Orthorhombic Ni2BC from first principles

Ni2BC was derived from NiB (Cmcm) by making a 1 + 1 superlattice of B and C (100) planes.

How was it computed?
We optimised the atoms and lattice with plane-wave PBEsol in VASP, keeping the symmetry. For comparison we relaxed it with the machine-learned potential MACE-MPA-0.

Computing times, on virtual CPUs of a shared server
Method | k-points | One run
PBEsol (VASP) | 14×14×6 | not given
rSCAN (GPAW) | 14×14×6 | 8.4 min on 8 CPUs
MACE-MPA-0 | n/a | under 1 s on 1 CPU
One run is the wall time to compute the 8-atom cell from scratch, at fixed geometry with those k-points, plus any analysis of its bands, orbitals and charges, which differs between methods.

The cell's proportions changed by 30% as it relaxed. A machine-learned potential finds that this structure, once disturbed, distorts and gains at least 125 meV per atom. The density of states is a broadened average over interpolated bands, and can be 20% or more from the value at the Fermi level itself. The properties listed below are for a state with no moment on Ni. The formation energy's elemental references include diamond-cubic C.

Where are the atoms?
The crystal is orthorhombic (Pmma). Its primitive cell in JSON:
{"lattice_angstrom": [[0.0, 0.0, -3.3024], [0.0, -2.6032, 0.0], [-7.273, 0.0, 0.0]], "species": ["C", "C", "B", "B", "Ni", "Ni", "Ni", "Ni"], "fractional": [[0.0, 0.75, 0.5555], [0.0, 0.25, 0.4445], [0.5, 0.75, 0.0784], [0.5, 0.25, 0.9216], [0.0, 0.75, 0.8449], [0.5, 0.75, 0.3481], [0.0, 0.25, 0.1551], [0.5, 0.25, 0.6519]]}

What is known of its stability?
At 0 K, MACE-MPA-0 finds it unstable, with imaginary vibration at the zone centre (down to 213i cm⁻¹). In PBEsol it is unstable against its elements.

What does the calculation predict?
Property | Method and value
Formation energy (eV/atom) | PBEsol gives 0.237, MACE-MPA-0 gives 0.249
Volume per atom (Å³) | PBEsol gives 7.82, MACE-MPA-0 gives 7.80
Bulk modulus (GPa) | MACE-MPA-0 gives 262
Density of states within 0.4 eV of E_F (states/eV per atom) | PBEsol gives 0.43

It has no band gap in PBEsol, and the states at the Fermi level are mainly Ni d.